Relaxed structures: H2CdO2

In strained H2CdO2, one Cd atom in 6 was replaced by Al, Ag or In. All runs used one cell of 30 atoms, in which the atoms and the lattice normal to the strained plane relaxed.

H2CdO2 (P-3m1), under +1% of biaxial strain in the (0001) plane (on the ordered crystal's own axes), relaxed in rev-vdW-DF2 (VASP):
{"group": "P-3m1", "cell": {"a": 3.578, "c": 4.575}, "sites": [["Cd", "1a", 0, 0, 0], ["H", "2d", "1/3", "2/3", 0.5468], ["O", "2d", "1/3", "2/3", 0.7608]]}

H2CdO2 (P-3m1), under +1% of biaxial strain in the (0001) plane (on the ordered crystal's own axes), relaxed in LDA (CP2K):
{"group": "P-3m1", "cell": {"a": 3.578, "c": 4.319}, "sites": [["Cd", "1a", 0, 0, 0], ["H", "2d", "1/3", "2/3", 0.5306], ["O", "2d", "1/3", "2/3", 0.7581]]}

Al substituting for Cd in H2CdO2 (P-3m1), under +1% of biaxial strain in the (0001) plane (on the ordered crystal's own axes), 1 in 6, relaxed in rev-vdW-DF2 (VASP):
{"group": "P-31m", "cell": {"a": 6.197, "c": 9.19}, "sites": [["Al", "1a", 0, 0, 0], ["Cd", "1b", 0, 0, 0.5], ["Cd", "2c", "1/3", "2/3", 0], ["Cd", "2d", "1/3", "2/3", 0.5], ["H", "6k", 0, 0.2693, 0.784], ["H", "6k", 0, 0.3495, 0.2734], ["O", "6k", 0, 0.2735, 0.891], ["O", "6k", 0, 0.3337, 0.3794]]}

Al substituting for Cd in H2CdO2 (P-3m1), under +1% of biaxial strain in the (0001) plane (on the ordered crystal's own axes), 1 in 6, relaxed in LDA (CP2K):
{"group": "P-31m", "cell": {"a": 6.197, "c": 8.686}, "sites": [["Al", "1a", 0, 0, 0], ["Cd", "1b", 0, 0, 0.5], ["Cd", "2c", "1/3", "2/3", 0], ["Cd", "2d", "1/3", "2/3", 0.5], ["H", "6k", 0, 0.2724, 0.7744], ["H", "6k", 0, 0.3441, 0.2653], ["O", "6k", 0, 0.2741, 0.888], ["O", "6k", 0, 0.3334, 0.3782]]}

Ag substituting for Cd in H2CdO2 (P-3m1), under +1% of biaxial strain in the (0001) plane (on the ordered crystal's own axes), 1 in 6, spin-polarized, relaxed in rev-vdW-DF2 (VASP):
{"group": "C2/m", "cell": {"a": 6.197, "b": 10.733, "c": 9.098, "beta": 91.38}, "sites": [["Ag", "2a", 0, 0, 0], ["Cd", "2c", 0, 0, 0.5], ["Cd", "4g", 0, 0.3359, 0], ["Cd", "4h", 0, 0.3335, 0.5], ["H", "4i", 0.1506, 0.5, 0.7275], ["H", "4i", 0.1563, 0.5, 0.2387], ["H", "8j", 0.1615, 0.1526, 0.2203], ["H", "8j", 0.176, 0.1654, 0.7279], ["O", "4i", 0.134, 0.5, 0.1319], ["O", "4i", 0.1725, 0.5, 0.6209], ["O", "8j", 0.1593, 0.1612, 0.1128], ["O", "8j", 0.1701, 0.1667, 0.6202]]}

In substituting for Cd in H2CdO2 (P-3m1), under +1% of biaxial strain in the (0001) plane (on the ordered crystal's own axes), 1 in 6, relaxed in rev-vdW-DF2 (VASP):
{"group": "P-31m", "cell": {"a": 6.197, "c": 9.268}, "sites": [["Cd", "1b", 0, 0, 0.5], ["Cd", "2c", "1/3", "2/3", 0], ["Cd", "2d", "1/3", "2/3", 0.5], ["H", "6k", 0, 0.3094, 0.7771], ["H", "6k", 0, 0.3445, 0.2751], ["In", "1a", 0, 0, 0], ["O", "6k", 0, 0.3158, 0.8835], ["O", "6k", 0, 0.3333, 0.3805]]}

In substituting for Cd in H2CdO2 (P-3m1), under +1% of biaxial strain in the (0001) plane (on the ordered crystal's own axes), 1 in 6, relaxed in LDA (CP2K):
{"group": "P-31m", "cell": {"a": 6.197, "c": 8.75}, "sites": [["Cd", "1b", 0, 0, 0.5], ["Cd", "2c", "1/3", "2/3", 0], ["Cd", "2d", "1/3", "2/3", 0.5], ["H", "6k", 0, 0.3113, 0.7686], ["H", "6k", 0, 0.3428, 0.2671], ["In", "1a", 0, 0, 0], ["O", "6k", 0, 0.3165, 0.8818], ["O", "6k", 0, 0.3332, 0.3791]]}
